Relaxed structures: RhPt

Films of RhPt with (10-11) faces were cut to different thicknesses. Each has the bulk's composition, and bare surfaces. Indices refer to the conventional cell of the ordered crystal (R-3m). On the cubic axes of the simpler crystal in which Rh and Pt aren't told apart, (10-11) is of the type {533}. The in-plane lattice was held at the bulk's, and all atoms relaxed.

RhPt (R-3m), relaxed in r2SCAN:
{"group": "R-3m", "cell": {"a": 2.733, "c": 26.957}, "sites": [["Pt", "6c", 0, 0, 0.3772], ["Rh", "6c", 0, 0, 0.1276]]}

The (10-11) surface of RhPt (R-3m), 4.7 Å film, relaxed in r2SCAN:
8
Lattice="9.1232 0.0058 0 -0.4112 2.7023 0 0 0 17.1189" pbc="T T F"
Pt 1.295 0.197 6.874
Rh 3.284 1.882 7.278
Rh 5.643 0.859 7.604
Pt 7.668 2.549 7.848
Pt 1.458 1.604 9.271
Rh 3.894 0.593 9.515
Rh 5.842 2.271 9.84
Pt 8.242 1.254 10.245

The (10-11) surface of RhPt (R-3m), 4.7 Å film, relaxed in PBEsol:
8
Lattice="9.0658 0.0044 0 -0.409 2.688 0 0 0 17.1189" pbc="T T F"
Pt 1.352 0.206 6.749
Rh 3.319 1.88 7.224
Rh 5.672 0.863 7.677
Pt 7.746 2.554 7.97
Pt 1.322 1.576 9.149
Rh 3.805 0.579 9.441
Rh 5.749 2.25 9.895
Pt 8.124 1.236 10.37

The (10-11) surface of RhPt (R-3m), 7.0 Å film, relaxed in r2SCAN:
12
Lattice="9.1232 0.0058 0 -0.4112 2.7023 0 0 0 19.4671" pbc="T T F"
Pt 1.388 0.211 6.623
Rh 3.394 1.899 7.257
Rh 5.757 0.876 7.718
Pt 7.829 2.574 8.052
Pt 1.268 1.575 8.956
Rh 3.75 0.571 9.52
Rh 5.788 2.263 9.947
Pt 8.269 1.258 10.511
Pt 1.709 0.26 11.415
Rh 3.781 1.958 11.749
Rh 6.144 0.935 12.21
Pt 8.15 2.623 12.844

The (10-11) surface of RhPt (R-3m), 7.0 Å film, relaxed in PBEsol:
12
Lattice="9.0658 0.0044 0 -0.409 2.688 0 0 0 19.4671" pbc="T T F"
Pt 1.371 0.209 6.629
Rh 3.363 1.887 7.257
Rh 5.718 0.87 7.733
Pt 7.78 2.559 8.075
Pt 1.258 1.567 8.949
Rh 3.728 0.567 9.51
Rh 5.749 2.25 9.957
Pt 8.219 1.251 10.518
Pt 1.698 0.258 11.392
Rh 3.76 1.947 11.734
Rh 6.114 0.93 12.21
Pt 8.107 2.609 12.838

The (10-11) surface of RhPt (R-3m), 9.4 Å film, relaxed in r2SCAN:
16
Lattice="9.1232 0.0058 0 -0.4112 2.7023 0 0 0 21.8152" pbc="T T F"
Pt 1.37 0.209 6.609
Rh 3.373 1.896 7.216
Rh 5.711 0.869 7.729
Pt 7.791 2.568 8.058
Pt 1.235 1.57 8.924
Rh 3.779 0.575 9.515
Rh 5.762 2.259 10.016
Pt 8.222 1.251 10.546
Pt 1.728 0.263 11.27
Rh 3.777 1.957 11.799
Rh 6.171 0.939 12.3
Pt 8.304 2.646 12.892
Pt 1.748 1.648 13.758
Rh 4.239 0.645 14.086
Rh 6.166 2.321 14.599
Pt 8.58 1.306 15.207

The (10-11) surface of RhPt (R-3m), 9.4 Å film, relaxed in PBEsol:
16
Lattice="9.0658 0.0044 0 -0.409 2.688 0 0 0 21.8152" pbc="T T F"
Pt 1.362 0.207 6.624
Rh 3.35 1.885 7.235
Rh 5.686 0.865 7.749
Pt 7.753 2.555 8.081
Pt 1.233 1.563 8.928
Rh 3.754 0.571 9.518
Rh 5.73 2.247 10.019
Pt 8.176 1.244 10.548
Pt 1.711 0.26 11.267
Rh 3.748 1.945 11.796
Rh 6.133 0.933 12.297
Pt 8.245 2.63 12.888
Pt 1.726 1.638 13.734
Rh 4.201 0.639 14.066
Rh 6.129 2.308 14.58
Pt 8.526 1.297 15.191
